Computed properties of ZrV3Si4 (Pmm2)

This crystal was derived from ZrTi3Si4 (Pmm2; itself made from TiSi by substitution) by replacing Ti by V.

VASP relaxed the cell in PBE, with PBE PAW potentials (Si, V_sv, Zr_sv), a 500 eV cutoff, Gaussian smearing of 0.1 eV. A copy was also relaxed with the machine-learned potential PET-OMat-S.

Computing times, on virtual CPUs of a shared server
Method | k-points | One run
PBE (VASP) | 10×5×8 | 2.7 min on 2 CPUs
PET-OMat-S | n/a | under 1 s on 1 CPU
One run is the wall time to compute the 8-atom cell from scratch, at fixed geometry with those k-points, plus any analysis of its bands, orbitals and charges, which differs between methods.

A machine-learned potential finds that this structure, once disturbed, distorts and gains at least 25 meV per atom. The density of states is a broadened average over interpolated bands, and can be 20% or more from the value at the Fermi level itself.

The crystal is orthorhombic, Pmm2 (No. 25), with a = 3.441 Å, b = 7.567 Å, c = 4.418 Å. Its sites are Si 2g (0, 0.269, 0.595), 2h (1/2, 0.259, 0.057); V 1b (0, 1/2, 0.038), 1d (1/2, 1/2, 0.521), 1a (0, 0, 0.019); Zr 1c (1/2, 0, 0.522).

Property | Method and value
Formation energy (eV/atom) | PBE gives −0.307, PET-OMat-S gives −0.318
Volume per atom (Å³) | PBE gives 14.38, PET-OMat-S gives 14.64
Bulk modulus (GPa) | PET-OMat-S gives 142
Density of states at E_F (states/eV per atom) | PBE gives 0.75

It has no band gap in PBE, and the states at the Fermi level are mainly V d.

At 0 K, PET-OMat-S finds it unstable, with imaginary vibration in a supercell of 64 atoms (down to 96i cm⁻¹).